Relaxed structures: Ga7Al7SbAs13

A second Sb atom was put on As sites at different distances from the first, in Sb-doped GaAlAs2. All runs used one cell of 28 atoms, in which the atoms and the lattice relaxed.

Ga7Al7SbAs13 (R3), relaxed in PBEsol (GPAW):
{"group": "R3", "cell": {"a": 10.697, "c": 19.806}, "sites": [["Al", "3a", 0, 0, 0.1504], ["Al", "9b", 0.0487, 0.8103, 0.8102], ["Al", "9b", 0.1439, 0.4292, 0.1421], ["As", "3a", 0, 0, 0.5173], ["As", "9b", 0.0457, 0.8104, 0.6854], ["As", "9b", 0.0482, 0.8076, 0.1854], ["As", "9b", 0.1417, 0.4262, 0.5162], ["As", "9b", 0.1428, 0.4317, 0.0175], ["Ga", "3a", 0, 0, 0.6426], ["Ga", "9b", 0.0451, 0.8067, 0.3098], ["Ga", "9b", 0.134, 0.4167, 0.6406], ["Sb", "3a", 0, 0, 0.0182]]}

Ga7Al7Sb2As12 (P1), close pair, relaxed in PBEsol (GPAW):
28
Lattice="-2.0313 5.8697 -6.637 -6.1017 1.1735 6.6389 4.0648 4.6953 6.6359" pbc="T T T"
Sb -2.051 3.523 -2.498
As -4.106 7.05 -2.475
As 0.035 7.059 -2.451
Al 0.003 7.009 0.015
Al -4.085 7.069 -0.011
Al -2.163 3.587 0.118
Sb 0.019 2.34 0.84
As -6.065 5.862 0.816
As -2.061 5.928 0.835
As -0.034 9.358 0.784
Ga -4.085 2.369 3.34
Ga 2.046 5.745 3.288
Ga -6.014 5.931 3.292
Ga -2.001 5.891 3.304
Ga -4.061 9.381 3.293
Ga -0.108 9.44 3.255
Ga -0.003 2.319 3.439
As -4.018 4.723 4.117
As -0.008 4.683 4.161
As -2.058 8.217 4.163
Al 0.013 4.705 6.625
Al -3.953 4.762 6.58
Al -4.072 11.604 6.611
Al -2.034 8.227 6.651
As -2 3.531 7.442
As -0.062 7.02 7.502
As -4.051 7.054 7.453
As -2.013 5.822 10.782

Ga7Al7Sb2As12 (R3), far pair, relaxed in PBEsol (GPAW):
{"group": "R3", "cell": {"a": 10.757, "c": 19.917}, "sites": [["Al", "3a", 0, 0, 0.1505], ["Al", "9b", 0.0463, 0.8078, 0.8104], ["Al", "9b", 0.1336, 0.4153, 0.14], ["As", "9b", 0.0456, 0.8081, 0.1863], ["As", "9b", 0.0467, 0.8089, 0.6865], ["As", "9b", 0.1416, 0.4291, 0.0164], ["As", "9b", 0.1422, 0.4299, 0.5155], ["Ga", "3a", 0, 0, 0.6486], ["Ga", "9b", 0.0464, 0.8075, 0.3105], ["Ga", "9b", 0.1351, 0.4174, 0.6395], ["Sb", "3a", 0, 0, 0.0182], ["Sb", "3a", 0, 0, 0.5174]]}
